Relaxed structures: HgAs2O6

In HgAs2O6, every Hg atom was replaced by Sr or Pb. Each began in the structure of HgAs2O6, and the atoms and the lattice relaxed within its symmetry.

HgAs2O6 (P-31m), relaxed in LDA (GPAW):
{"group": "P-31m", "cell": {"a": 4.872, "c": 4.922}, "sites": [["As", "2d", "1/3", "2/3", 0.5], ["Hg", "1a", 0, 0, 0], ["O", "6k", 0, 0.3786, 0.2907]]}

HgAs2O6 (P-31m), relaxed in revTPSS (VASP):
{"group": "P-31m", "cell": {"a": 4.916, "c": 5.081}, "sites": [["As", "2d", "1/3", "2/3", 0.5], ["Hg", "1a", 0, 0, 0], ["O", "6k", 0, 0.3788, 0.295]]}

PbAs2O6 (P-31m), relaxed in revTPSS (VASP):
{"group": "P-31m", "cell": {"a": 4.932, "c": 5.492}, "sites": [["As", "2d", "1/3", "2/3", 0.5], ["O", "6k", 0, 0.3834, 0.3082], ["Pb", "1a", 0, 0, 0]]}

PbAs2O6 (P-31m), held on the lattice of HgAs2O6, relaxed in PBEsol (VASP):
{"group": "P-31m", "cell": {"a": 4.907, "c": 5.009}, "sites": [["As", "2d", "1/3", "2/3", 0.5], ["O", "6k", 0, 0.3916, 0.2917], ["Pb", "1a", 0, 0, 0]]}

PbAs2O6 (P-31m), held on the lattice of HgAs2O6, relaxed in LDA (GPAW):
{"group": "P-31m", "cell": {"a": 4.872, "c": 4.922}, "sites": [["As", "2d", "1/3", "2/3", 0.5], ["O", "6k", 0, 0.3921, 0.2891], ["Pb", "1a", 0, 0, 0]]}
